Relaxed structures: ZrGaSe

In ZrGaSe, every Ga atom was replaced by Al or In. Each began in the structure of ZrGaSe, and the atoms and the lattice relaxed within its symmetry.

ZrGaSe (P4/nmm), relaxed in LDA (GPAW):
{"group": "P4/nmm", "origin": 2, "cell": {"a": 3.633, "c": 8.308}, "sites": [["Ga", "2a", 0.25, 0.75, 0], ["Se", "2c", 0.25, 0.25, 0.3788], ["Zr", "2c", 0.25, 0.25, 0.7267]]}

ZrGaSe (P4/nmm), relaxed in r2SCAN+rVV10 (VASP):
{"group": "P4/nmm", "origin": 2, "cell": {"a": 3.674, "c": 8.546}, "sites": [["Ga", "2a", 0.25, 0.75, 0], ["Se", "2c", 0.25, 0.25, 0.3798], ["Zr", "2c", 0.25, 0.25, 0.7282]]}

ZrAlSe (P4/nmm), relaxed in LDA (GPAW):
{"group": "P4/nmm", "origin": 2, "cell": {"a": 3.652, "c": 8.447}, "sites": [["Al", "2a", 0.25, 0.75, 0], ["Se", "2c", 0.25, 0.25, 0.3796], ["Zr", "2c", 0.25, 0.25, 0.7227]]}

ZrAlSe (P4/nmm), relaxed in r2SCAN+rVV10 (VASP):
{"group": "P4/nmm", "origin": 2, "cell": {"a": 3.697, "c": 8.662}, "sites": [["Al", "2a", 0.25, 0.75, 0], ["Se", "2c", 0.25, 0.25, 0.38], ["Zr", "2c", 0.25, 0.25, 0.7242]]}

ZrAlSe (P4/nmm), relaxed in HSE06 (our DFT code):
{"group": "P4/nmm", "origin": 2, "cell": {"a": 3.69, "c": 8.643}, "sites": [["Al", "2a", 0.25, 0.75, 0], ["Se", "2c", 0.25, 0.25, 0.3827], ["Zr", "2c", 0.25, 0.25, 0.723]]}

ZrInSe (P4/nmm), relaxed in LDA (GPAW):
{"group": "P4/nmm", "origin": 2, "cell": {"a": 3.803, "c": 8.48}, "sites": [["In", "2a", 0.25, 0.75, 0], ["Se", "2c", 0.25, 0.25, 0.3814], ["Zr", "2c", 0.25, 0.25, 0.7121]]}

ZrInSe (P4/nmm), relaxed in r2SCAN+rVV10 (VASP):
{"group": "P4/nmm", "origin": 2, "cell": {"a": 3.87, "c": 8.681}, "sites": [["In", "2a", 0.25, 0.75, 0], ["Se", "2c", 0.25, 0.25, 0.3826], ["Zr", "2c", 0.25, 0.25, 0.7121]]}

ZrInSe (P4/nmm), relaxed in HSE06 (our DFT code):
{"group": "P4/nmm", "origin": 2, "cell": {"a": 3.867, "c": 8.668}, "sites": [["In", "2a", 0.25, 0.75, 0], ["Se", "2c", 0.25, 0.25, 0.3841], ["Zr", "2c", 0.25, 0.25, 0.7118]]}

ZrAlSe (P4/nmm), held on the lattice of ZrGaSe, relaxed in LDA (GPAW):
{"group": "P4/nmm", "origin": 2, "cell": {"a": 3.633, "c": 8.307}, "sites": [["Al", "2a", 0.25, 0.75, 0], ["Se", "2c", 0.25, 0.25, 0.3783], ["Zr", "2c", 0.25, 0.25, 0.7225]]}

ZrAlSe (P4/nmm), held on the lattice of ZrGaSe, relaxed in r2SCAN+rVV10 (VASP):
{"group": "P4/nmm", "origin": 2, "cell": {"a": 3.673, "c": 8.547}, "sites": [["Al", "2a", 0.25, 0.75, 0], ["Se", "2c", 0.25, 0.25, 0.38], ["Zr", "2c", 0.25, 0.25, 0.7239]]}

ZrAlSe (P4/nmm), held on the lattice of ZrGaSe, relaxed in HSE06 (our DFT code):
{"group": "P4/nmm", "origin": 2, "cell": {"a": 3.671, "c": 8.558}, "sites": [["Al", "2a", 0.25, 0.75, 0], ["Se", "2c", 0.25, 0.25, 0.3829], ["Zr", "2c", 0.25, 0.25, 0.7227]]}
